Relaxed structures: Ti6CN5

A uniaxial stress strained Ti6CN5 along [010]. Positive strain is tensile. Indices refer to the conventional cell of the ordered crystal (P2/m). On the cubic axes of the simpler crystal in which C and N aren't told apart, [010] is of the type <110>. The atoms and the rest of the lattice relaxed, so that the only stress is the imposed one.

Ti6CN5 (P2/m), -3% uniaxial strain along [010], relaxed in r2SCAN (VASP):
{"group": "P2/m", "cell": {"a": 5.246, "b": 2.919, "c": 7.425, "beta": 90.26}, "sites": [["C", "1h", 0.5, 0.5, 0.5], ["N", "1c", 0, 0, 0.5], ["N", "2m", 0.3322, 0, 0.1652], ["N", "2n", 0.1655, 0.5, 0.8354], ["Ti", "1a", 0, 0, 0], ["Ti", "1e", 0.5, 0.5, 0], ["Ti", "2m", 0.335, 0, 0.6661], ["Ti", "2n", 0.1708, 0.5, 0.3349]]}

Ti6CN5 (P2/m), -3% uniaxial strain along [010], relaxed in PBEsol (VASP):
{"group": "P2/m", "cell": {"a": 5.203, "b": 2.896, "c": 7.369, "beta": 90.33}, "sites": [["C", "1h", 0.5, 0.5, 0.5], ["N", "1c", 0, 0, 0.5], ["N", "2m", 0.3324, 0, 0.1655], ["N", "2n", 0.1657, 0.5, 0.8352], ["Ti", "1a", 0, 0, 0], ["Ti", "1e", 0.5, 0.5, 0], ["Ti", "2m", 0.3342, 0, 0.6667], ["Ti", "2n", 0.1698, 0.5, 0.3343]]}

Ti6CN5 (P2/m), -1.5% uniaxial strain along [010], relaxed in r2SCAN (VASP):
{"group": "P2/m", "cell": {"a": 5.229, "b": 2.964, "c": 7.395, "beta": 90.13}, "sites": [["C", "1h", 0.5, 0.5, 0.5], ["N", "1c", 0, 0, 0.5], ["N", "2m", 0.3323, 0, 0.1652], ["N", "2n", 0.1655, 0.5, 0.8356], ["Ti", "1a", 0, 0, 0], ["Ti", "1e", 0.5, 0.5, 0], ["Ti", "2m", 0.335, 0, 0.6658], ["Ti", "2n", 0.1703, 0.5, 0.3345]]}

Ti6CN5 (P2/m), -1.5% uniaxial strain along [010], relaxed in PBEsol (VASP):
{"group": "P2/m", "cell": {"a": 5.187, "b": 2.941, "c": 7.337, "beta": 90.17}, "sites": [["C", "1h", 0.5, 0.5, 0.5], ["N", "1c", 0, 0, 0.5], ["N", "2m", 0.3325, 0, 0.1655], ["N", "2n", 0.1657, 0.5, 0.8353], ["Ti", "1a", 0, 0, 0], ["Ti", "1e", 0.5, 0.5, 0], ["Ti", "2m", 0.3343, 0, 0.6665], ["Ti", "2n", 0.1693, 0.5, 0.3341]]}

Ti6CN5 (P2/m), +1.5% uniaxial strain along [010], relaxed in r2SCAN (VASP):
{"group": "P2/m", "cell": {"a": 5.197, "b": 3.054, "c": 7.339, "beta": 90.04}, "sites": [["C", "1h", 0.5, 0.5, 0.5], ["N", "1c", 0, 0, 0.5], ["N", "2m", 0.3325, 0, 0.8348], ["N", "2n", 0.1656, 0.5, 0.164], ["Ti", "1a", 0, 0, 0], ["Ti", "1e", 0.5, 0.5, 0], ["Ti", "2m", 0.3352, 0, 0.3347], ["Ti", "2n", 0.1694, 0.5, 0.666]]}

Ti6CN5 (P2/m), +1.5% uniaxial strain along [010], relaxed in PBEsol (VASP):
{"group": "P2/m", "cell": {"a": 5.155, "b": 3.031, "c": 7.278, "beta": 90.1}, "sites": [["C", "1h", 0.5, 0.5, 0.5], ["N", "1c", 0, 0, 0.5], ["N", "2m", 0.3327, 0, 0.8345], ["N", "2n", 0.1658, 0.5, 0.1644], ["Ti", "1a", 0, 0, 0], ["Ti", "1e", 0.5, 0.5, 0], ["Ti", "2m", 0.3345, 0, 0.3339], ["Ti", "2n", 0.1684, 0.5, 0.6663]]}

Ti6CN5 (P2/m), +3% uniaxial strain along [010], relaxed in r2SCAN (VASP):
{"group": "P2/m", "cell": {"a": 5.181, "b": 3.1, "c": 7.315, "beta": 90.11}, "sites": [["C", "1h", 0.5, 0.5, 0.5], ["N", "1c", 0, 0, 0.5], ["N", "2m", 0.3326, 0, 0.8348], ["N", "2n", 0.1656, 0.5, 0.1639], ["Ti", "1a", 0, 0, 0], ["Ti", "1e", 0.5, 0.5, 0], ["Ti", "2m", 0.3352, 0, 0.335], ["Ti", "2n", 0.1689, 0.5, 0.6663]]}

Ti6CN5 (P2/m), +3% uniaxial strain along [010], relaxed in PBEsol (VASP):
{"group": "P2/m", "cell": {"a": 5.139, "b": 3.076, "c": 7.253, "beta": 90.22}, "sites": [["C", "1h", 0.5, 0.5, 0.5], ["N", "1c", 0, 0, 0.5], ["N", "2m", 0.3328, 0, 0.8345], ["N", "2n", 0.1658, 0.5, 0.1642], ["Ti", "1a", 0, 0, 0], ["Ti", "1e", 0.5, 0.5, 0], ["Ti", "2m", 0.3345, 0, 0.3342], ["Ti", "2n", 0.168, 0.5, 0.6665]]}

Ti6CN5 (P2/m), +3% uniaxial strain along [010], other dimensions held, relaxed in r2SCAN (VASP):
{"group": "P2/m", "cell": {"a": 5.213, "b": 3.1, "c": 7.365, "beta": 90.03}, "sites": [["C", "1h", 0.5, 0.5, 0.5], ["N", "1c", 0, 0, 0.5], ["N", "2m", 0.3326, 0, 0.1651], ["N", "2n", 0.1656, 0.5, 0.8362], ["Ti", "1a", 0, 0, 0], ["Ti", "1e", 0.5, 0.5, 0], ["Ti", "2m", 0.3354, 0, 0.6648], ["Ti", "2n", 0.1691, 0.5, 0.3338]]}

Ti6CN5 (P2/m), +3% uniaxial strain along [010], other dimensions held, relaxed in PBEsol (VASP):
{"group": "P2/m", "cell": {"a": 5.17, "b": 3.076, "c": 7.306, "beta": 90.03}, "sites": [["C", "1h", 0.5, 0.5, 0.5], ["N", "1c", 0, 0, 0.5], ["N", "2m", 0.3327, 0, 0.1655], ["N", "2n", 0.1659, 0.5, 0.8358], ["Ti", "1a", 0, 0, 0], ["Ti", "1e", 0.5, 0.5, 0], ["Ti", "2m", 0.3347, 0, 0.6656], ["Ti", "2n", 0.1681, 0.5, 0.3335]]}
